Relaxed structures: HfPtGe2

Films of HfPtGe2 with (100) faces were cut to different thicknesses. Each has the bulk's composition, and bare surfaces. Indices refer to the conventional cell of the ordered crystal (Pmn21). The in-plane lattice was held at the bulk's, and all atoms relaxed.

HfPtGe2 (Pmn21), relaxed in PBE (VASP):
{"group": "Pmn2_1", "cell": {"a": 3.858, "b": 5.844, "c": 6.467}, "sites": [["Ge", "2a", 0, 0.421, 0.0812], ["Ge", "2a", 0, 0.885, 0.4136], ["Hf", "2a", 0, 0.7842, 0.8272], ["Pt", "2a", 0, 0.263, 0.6781]]}

The (100) surface of HfPtGe2 (Pmn21), 3.9 Å film, relaxed in PBE (VASP):
8
Lattice="6.4671 0 0 0 5.8438 0 0 0 14.9293" pbc="T T F"
Ge 0.395 0.146 6.026
Ge 2.919 2.441 6.326
Hf 4.624 4.52 6.728
Pt 4.996 1.401 7.4
Pt 1.762 4.443 7.529
Hf 1.391 1.324 8.201
Ge 6.152 3.402 8.603
Ge 3.629 5.697 8.903

The (100) surface of HfPtGe2 (Pmn21), 5.8 Å film, relaxed in PBE (VASP):
12
Lattice="6.4671 0 0 0 5.8438 0 0 0 16.8585" pbc="T T F"
Ge 0.489 5.137 6.16
Ge 2.708 2.313 6.459
Pt 5.499 1.591 6.668
Hf 4.161 4.705 6.843
Hf 1.084 0.976 8.429
Ge 3.925 1.015 8.429
Ge 6.034 3.59 8.429
Pt 2.047 4.054 8.429
Hf 4.161 4.705 10.015
Pt 5.499 1.591 10.191
Ge 2.708 2.313 10.399
Ge 0.489 5.137 10.698

The (100) surface of HfPtGe2 (Pmn21), 7.7 Å film, relaxed in PBE (VASP):
16
Lattice="6.4671 0 0 0 5.8438 0 0 0 18.7878" pbc="T T F"
Ge 0.544 5.063 6.282
Ge 2.822 2.158 6.448
Pt 5.32 1.297 6.733
Hf 4.299 4.482 6.716
Hf 1.087 1.205 8.323
Pt 2.081 4.208 8.271
Ge 3.781 0.677 8.55
Ge 5.935 3.384 8.491
Ge 0.548 5.167 10.238
Ge 2.701 2.46 10.297
Pt 5.315 1.636 10.517
Hf 4.321 4.639 10.465
Hf 1.065 1.362 12.072
Pt 2.086 4.546 12.055
Ge 6.055 3.686 12.34
Ge 3.777 0.78 12.506
